Crystal record: AuGaBi2 (P3m1)

This crystal was built from InGaBi2 (P3m1; itself made from GaN by substitution) by replacing In by Au.

The geometry is from PBE (VASP, 450 eV cutoff) under symmetry constraints. Values from the machine-learned potential PET-OMat-S follow a separate relaxation.

Computing times, on virtual CPUs of a shared server
Method | k-points | One run
PBE (VASP) | 9×9×5 | 84 s on 1 CPU
SCAN (VASP) | 9×9×5 | 4.7 min on 1 CPU
PET-OMat-S | n/a | under 1 s on 1 CPU
One run is the wall time to compute the 4-atom cell from scratch, at fixed geometry with those k-points, plus any analysis of its bands, orbitals and charges, which differs between methods.

The density of states is a broadened average over interpolated bands, and can be 20% or more from the value at the Fermi level itself. In a related crystal, the mean Fermi velocity still moved on a denser k-mesh. The Fermi velocity is from interpolated bands, which at times puts it 10 to 20% too low.

The crystal is trigonal, P3m1 (No. 156), with a = 4.377 Å, c = 7.989 Å. Its sites are Ga 1a (0, 0, 0.008); Au 1b (1/3, 2/3, 0.515); Bi 1b (1/3, 2/3, 0.866), 1a (0, 0, 0.360).

Formation energy (eV/atom): PBE gives 0.132, PET-OMat-S gives 0.132
Volume per atom (Å³): PBE gives 33.13, PET-OMat-S gives 33.58
Bulk modulus (GPa): PET-OMat-S gives 37
Density of states at E_F (states/eV per atom): PBE gives 0.50
Mean Fermi velocity (10⁵ m/s): PBE gives 6.2

It has no band gap in PBE.

At 0 K, PET-OMat-S finds no imaginary vibration in a supercell of 16 atoms. In PBE it is unstable against its elements.